Relaxed structures: TiCrC2

In TiCrC2, one C atom in 16 was replaced by N or Si. All runs used one cell of 32 atoms, in which the atoms and the lattice relaxed.

TiCrC2 (P63/mmc), relaxed in r2SCAN+rVV10:
{"group": "P6_3/mmc", "cell": {"a": 2.927, "c": 9.712}, "sites": [["C", "4f", "1/3", "2/3", 0.1329], ["Cr", "2d", "1/3", "2/3", 0.75], ["Ti", "2a", 0, 0, 0]]}

N substituting for C in TiCrC2 (P63/mmc), 1 in 16, relaxed in r2SCAN:
{"group": "P3m1", "cell": {"a": 5.856, "c": 9.726}, "sites": [["C", "1a", 0, 0, 0.8704], ["C", "1c", "2/3", "1/3", 0.1333], ["C", "1c", "2/3", "1/3", 0.368], ["C", "3d", 0.0011, 0.5005, 0.8671], ["C", "3d", 0.1667, 0.3334, 0.3676], ["C", "3d", 0.1667, 0.3335, 0.1331], ["C", "3d", 0.5002, 0.0005, 0.6322], ["Cr", "1a", 0, 0, 0.2506], ["Cr", "1c", "2/3", "1/3", 0.7497], ["Cr", "3d", 0.1648, 0.3297, 0.75], ["Cr", "3d", 0.5, 0.0001, 0.2507], ["N", "1a", 0, 0, 0.6257], ["Ti", "1b", "1/3", "2/3", 0.0005], ["Ti", "1b", "1/3", "2/3", 0.5002], ["Ti", "3d", 0.3335, 0.1668, 0.0014], ["Ti", "3d", 0.3337, 0.1669, 0.4985]]}

N substituting for C in TiCrC2 (P63/mmc), 1 in 16, relaxed in PBEsol:
{"group": "P3m1", "cell": {"a": 5.821, "c": 9.655}, "sites": [["C", "1a", 0, 0, 0.8703], ["C", "1c", "2/3", "1/3", 0.1338], ["C", "1c", "2/3", "1/3", 0.3675], ["C", "3d", 0.0009, 0.5004, 0.8666], ["C", "3d", 0.1667, 0.3334, 0.3672], ["C", "3d", 0.1668, 0.3335, 0.1335], ["C", "3d", 0.5002, 0.0004, 0.6327], ["Cr", "1a", 0, 0, 0.2506], ["Cr", "1c", "2/3", "1/3", 0.7498], ["Cr", "3d", 0.1645, 0.3289, 0.7496], ["Cr", "3d", 0.5, 0, 0.2507], ["N", "1a", 0, 0, 0.6268], ["Ti", "1b", "1/3", "2/3", 0.0002], ["Ti", "1b", "1/3", "2/3", 0.4999], ["Ti", "3d", 0.3337, 0.1668, 0.4988], ["Ti", "3d", 0.3337, 0.1669, 0.0014]]}

N substituting for C in TiCrC2 (P63/mmc), 1 in 16, relaxed in r2SCAN+rVV10:
{"group": "P3m1", "cell": {"a": 5.846, "c": 9.712}, "sites": [["C", "1a", 0, 0, 0.8705], ["C", "1c", "2/3", "1/3", 0.1333], ["C", "1c", "2/3", "1/3", 0.368], ["C", "3d", 0.0011, 0.5006, 0.8671], ["C", "3d", 0.1667, 0.3333, 0.3676], ["C", "3d", 0.1667, 0.3335, 0.1331], ["C", "3d", 0.5002, 0.0005, 0.6322], ["Cr", "1a", 0, 0, 0.2506], ["Cr", "1c", "2/3", "1/3", 0.7498], ["Cr", "3d", 0.1647, 0.3295, 0.7499], ["Cr", "3d", 0.5, 0, 0.2507], ["N", "1a", 0, 0, 0.6257], ["Ti", "1b", "1/3", "2/3", 0.0005], ["Ti", "1b", "1/3", "2/3", 0.5001], ["Ti", "3d", 0.3335, 0.1668, 0.0014], ["Ti", "3d", 0.3337, 0.1669, 0.4985]]}

Si substituting for C in TiCrC2 (P63/mmc), 1 in 16, relaxed in r2SCAN:
{"group": "P3m1", "cell": {"a": 5.95, "c": 9.798}, "sites": [["C", "1a", 0, 0, 0.8569], ["C", "1c", "2/3", "1/3", 0.1317], ["C", "1c", "2/3", "1/3", 0.3605], ["C", "3d", 0.1662, 0.3324, 0.1334], ["C", "3d", 0.1673, 0.3345, 0.3642], ["C", "3d", 0.5002, 0.0004, 0.6284], ["C", "3d", 0.5009, 0.0017, 0.8754], ["Cr", "1a", 0, 0, 0.247], ["Cr", "1c", "2/3", "1/3", 0.7481], ["Cr", "3d", 0.0013, 0.5007, 0.2486], ["Cr", "3d", 0.1875, 0.375, 0.7589], ["Si", "1a", 0, 0, 0.6551], ["Ti", "1b", "1/3", "2/3", 0.0073], ["Ti", "1b", "1/3", "2/3", 0.5014], ["Ti", "3d", 0.3327, 0.1663, 0], ["Ti", "3d", 0.3442, 0.1721, 0.4884]]}

Si substituting for C in TiCrC2 (P63/mmc), 1 in 16, relaxed in PBEsol:
{"group": "P3m1", "cell": {"a": 5.911, "c": 9.731}, "sites": [["C", "1a", 0, 0, 0.8565], ["C", "1c", "2/3", "1/3", 0.1325], ["C", "1c", "2/3", "1/3", 0.3588], ["C", "3d", 0.1663, 0.3326, 0.1339], ["C", "3d", 0.1675, 0.3349, 0.3638], ["C", "3d", 0.5004, 0.0007, 0.6293], ["C", "3d", 0.5011, 0.0021, 0.8753], ["Cr", "1a", 0, 0, 0.2474], ["Cr", "1c", "2/3", "1/3", 0.7488], ["Cr", "3d", 0.0017, 0.5009, 0.2486], ["Cr", "3d", 0.1864, 0.3728, 0.7598], ["Si", "1a", 0, 0, 0.6516], ["Ti", "1b", "1/3", "2/3", 0.0067], ["Ti", "1b", "1/3", "2/3", 0.5022], ["Ti", "3d", 0.332, 0.166, 0.0003], ["Ti", "3d", 0.3454, 0.1727, 0.4876]]}

Si substituting for C in TiCrC2 (P63/mmc), 1 in 16, relaxed in r2SCAN+rVV10:
{"group": "P3m1", "cell": {"a": 5.939, "c": 9.784}, "sites": [["C", "1a", 0, 0, 0.8569], ["C", "1c", "2/3", "1/3", 0.1317], ["C", "1c", "2/3", "1/3", 0.3604], ["C", "3d", 0.1662, 0.3324, 0.1333], ["C", "3d", 0.1673, 0.3346, 0.3643], ["C", "3d", 0.5002, 0.0004, 0.6284], ["C", "3d", 0.5009, 0.0019, 0.8755], ["Cr", "1a", 0, 0, 0.2471], ["Cr", "1c", "2/3", "1/3", 0.7482], ["Cr", "3d", 0.0014, 0.5007, 0.2486], ["Cr", "3d", 0.1873, 0.3747, 0.7589], ["Si", "1a", 0, 0, 0.6547], ["Ti", "1b", "1/3", "2/3", 0.0072], ["Ti", "1b", "1/3", "2/3", 0.5014], ["Ti", "3d", 0.3326, 0.1663, 0.0001], ["Ti", "3d", 0.3442, 0.1721, 0.4885]]}
